Relaxed structures: BaAgGaGe2

Films of BaAgGaGe2 with (100) faces were cut to different thicknesses. Each has the bulk's composition, and bare surfaces. The in-plane lattice was held at the bulk's, and all atoms relaxed.

BaAgGaGe2 (I-4m2), relaxed in LDA (SIESTA):
{"group": "I-4m2", "cell": {"a": 4.562, "c": 10.45}, "sites": [["Ag", "2d", 0, 0.5, 0.75], ["Ba", "2a", 0, 0, 0], ["Ga", "2c", 0, 0.5, 0.25], ["Ge", "4e", 0, 0, 0.3789]]}

The (100) surface of BaAgGaGe2 (I-4m2), 4.6 Å film, relaxed in r2SCAN (VASP):
10
Lattice="4.6476 0 0 0 10.599 0 0 0 15.2933" pbc="T T F"
Ba 2.324 5.174 6.383
Ga 0 2.548 6.545
Ag 0 8.201 6.46
Ge 2.324 9.332 6.467
Ge 2.324 1.242 6.685
Ge 0 6.542 8.608
Ga 2.324 7.847 8.749
Ag 2.324 2.902 8.833
Ge 0 4.032 8.827
Ba 0 10.473 8.911

The (100) surface of BaAgGaGe2 (I-4m2), 4.6 Å film, relaxed in PBEsol (GPAW):
10
Lattice="4.5958 0 0 0 10.5416 0 0 0 15.2933" pbc="T T F"
Ba 2.298 5.192 6.371
Ga 0 2.568 6.526
Ag 0 8.107 6.506
Ge 2.298 9.252 6.46
Ge 2.298 1.234 6.675
Ge 0 6.505 8.619
Ag 2.298 2.836 8.787
Ge 0 3.982 8.834
Ga 2.298 7.839 8.768
Ba 0 10.463 8.922

The (100) surface of BaAgGaGe2 (I-4m2), 4.6 Å film, relaxed in LDA (SIESTA):
10
Lattice="4.563 0 0 0 10.4507 0 0 0 15.2933" pbc="T T F"
Ga 0 2.57 6.482
Ba 2.281 5.178 6.451
Ag 0 7.997 6.534
Ge 2.281 9.151 6.467
Ge 2.281 1.229 6.621
Ge 0 6.455 8.672
Ag 2.281 2.772 8.759
Ge 0 3.926 8.826
Ga 2.281 7.796 8.811
Ba 0 10.404 8.842

The (100) surface of BaAgGaGe2 (I-4m2), 6.9 Å film, relaxed in r2SCAN (VASP):
15
Lattice="4.6476 0 0 0 10.599 0 0 0 17.5866" pbc="T T F"
Ga 0 2.606 6.265
Ge 2.324 9.301 6.379
Ge 2.324 1.234 6.518
Ba 2.324 5.235 6.461
Ag 0 8.126 6.643
Ba 0 0.074 8.793
Ag 2.324 2.625 8.793
Ge 0 3.919 8.793
Ge 0 6.459 8.793
Ga 2.324 8.11 8.793
Ag 0 8.126 10.944
Ge 2.324 1.234 11.068
Ba 2.324 5.235 11.126
Ge 2.324 9.301 11.207
Ga 0 2.606 11.321

The (100) surface of BaAgGaGe2 (I-4m2), 6.9 Å film, relaxed in PBEsol (GPAW):
15
Lattice="4.5958 0 0 0 10.5416 0 0 0 17.5866" pbc="T T F"
Ga 0 2.605 6.304
Ge 2.298 9.235 6.372
Ge 2.298 1.235 6.54
Ba 2.298 5.224 6.493
Ag 0 8.07 6.677
Ba 0 0.069 8.793
Ag 2.298 2.609 8.793
Ge 0 3.876 8.793
Ge 0 6.429 8.793
Ga 2.298 8.071 8.793
Ag 0 8.07 10.91
Ge 2.298 1.235 11.047
Ba 2.298 5.224 11.094
Ge 2.298 9.235 11.215
Ga 0 2.605 11.283

The (100) surface of BaAgGaGe2 (I-4m2), 6.9 Å film, relaxed in LDA (SIESTA):
15
Lattice="4.563 0 0 0 10.4507 0 0 0 17.5866" pbc="T T F"
Ga 0 2.594 6.304
Ge 2.281 9.153 6.386
Ge 2.281 1.238 6.546
Ba 2.281 5.175 6.527
Ag 0 7.978 6.699
Ba 0 0.079 8.793
Ag 2.281 2.592 8.793
Ge 0 3.836 8.793
Ge 0 6.367 8.793
Ga 2.281 8.003 8.793
Ag 0 7.978 10.888
Ge 2.281 1.238 11.041
Ba 2.281 5.175 11.06
Ge 2.281 9.153 11.2
Ga 0 2.594 11.283

The (100) surface of BaAgGaGe2 (I-4m2), 9.2 Å film, relaxed in r2SCAN (VASP):
20
Lattice="4.6476 0 0 0 10.599 0 0 0 19.8799" pbc="T T F"
Ga 0 2.555 6.344
Ba 2.324 5.135 6.436
Ge 2.324 9.361 6.395
Ge 2.324 1.285 6.596
Ag 0 8.22 6.55
Ga 2.324 7.997 8.65
Ge 0 3.952 8.703
Ge 0 6.506 8.656
Ba 0 0.049 8.872
Ag 2.324 2.635 8.921
Ba 2.324 5.348 11.008
Ag 0 7.935 10.959
Ge 2.324 1.207 11.224
Ga 0 2.697 11.23
Ge 2.324 9.251 11.177
Ag 2.324 2.921 13.33
Ge 0 6.585 13.284
Ba 0 10.434 13.444
Ge 0 4.061 13.485
Ga 2.324 7.855 13.536

The (100) surface of BaAgGaGe2 (I-4m2), 9.2 Å film, relaxed in PBEsol (GPAW):
20
Lattice="4.5958 0 0 0 10.5416 0 0 0 19.8799" pbc="T T F"
Ga 0 2.559 6.362
Ge 2.298 9.286 6.399
Ba 2.298 5.149 6.48
Ge 2.298 1.279 6.615
Ag 0 8.133 6.616
Ge 0 3.918 8.713
Ge 0 6.476 8.7
Ga 2.298 7.968 8.688
Ba 0 0.047 8.871
Ag 2.298 2.622 8.912
Ba 2.298 5.318 11.009
Ag 0 7.893 10.968
Ge 2.298 1.205 11.18
Ga 0 2.697 11.192
Ge 2.298 9.189 11.167
Ag 2.298 2.862 13.264
Ge 0 6.55 13.265
Ba 0 10.42 13.4
Ge 0 4.015 13.481
Ga 2.298 7.83 13.518

The (100) surface of BaAgGaGe2 (I-4m2), 9.2 Å film, relaxed in LDA (SIESTA):
20
Lattice="4.563 0 0 0 10.4507 0 0 0 19.8799" pbc="T T F"
Ga 0 2.558 6.368
Ge 2.281 9.197 6.426
Ba 2.281 5.111 6.525
Ge 2.281 1.284 6.623
Ag 0 8.018 6.643
Ge 0 3.879 8.725
Ge 0 6.419 8.722
Ga 2.281 7.905 8.712
Ba 0 0.053 8.859
Ag 2.281 2.604 8.918
Ba 2.281 5.279 11.021
Ag 0 7.829 10.962
Ge 2.281 1.194 11.158
Ga 0 2.68 11.168
Ge 2.281 9.104 11.155
Ag 2.281 2.793 13.237
Ge 0 6.509 13.256
Ba 0 10.336 13.355
Ge 0 3.972 13.453
Ga 2.281 7.784 13.512
